Crystal record: TaNb4VN6 (P4/mmm)

This crystal was modelled from TaNb4CrN6 (P4/mmm; itself made from NbN by substitution) by replacing Cr by V.

Method
The geometry is from PBEsol (Quantum ESPRESSO, 50 Ry cutoff) under symmetry constraints. Values from the machine-learned potential PET-OMat-S follow a separate relaxation.

Computing times, on virtual CPUs of a shared server
Method | k-points | One run
PBEsol (Quantum ESPRESSO) | 10×10×3 | 3.6 min on 8 CPUs
PET-OMat-S | n/a | under 1 s on 1 CPU
One run is the wall time to compute the 12-atom cell from scratch, at fixed geometry with those k-points, plus any analysis of its bands, orbitals and charges, which differs between methods.

A machine-learned potential finds that this structure, once disturbed, distorts and gains at least 36 meV per atom. The density of states is a broadened average over interpolated bands, and can be 20% or more from the value at the Fermi level itself. The spins were started parallel, and another order may lie lower.

Structure
data_TaNb4VN6
_symmetry_space_group_name_H-M 'P4/mmm'
_symmetry_Int_Tables_number 123
_cell_length_a 3.068
_cell_length_b 3.068
_cell_length_c 13.023
_cell_angle_alpha 90
_cell_angle_beta 90
_cell_angle_gamma 90
loop_
_atom_site_label
_atom_site_fract_x
_atom_site_fract_y
_atom_site_fract_z
N1 0 0 0.342
N2 0.5 0.5 0.1657
N3 0 0 0
N4 0.5 0.5 0.5
V1 0 0 0.5
Nb1 0 0 0.1748
Nb2 0.5 0.5 0.3382
Ta1 0.5 0.5 0

Properties
Property | PBEsol | PET-OMat-S
Formation energy (eV/atom) | −1.172 | −0.934
Spin moment per atom (μB) | 0.06 | n/a
Volume per atom (Å³) | 10.21 | 10.75
Bulk modulus (GPa) | n/a | 275
Density of states within 0.4 eV of E_F (states/eV per atom) | 0.52 | n/a

It has no band gap in PBEsol, and the states at the Fermi level are mainly Nb d and V d.

Stability
At 0 K, PET-OMat-S finds it unstable, with imaginary vibration at the zone centre (down to 110i cm⁻¹).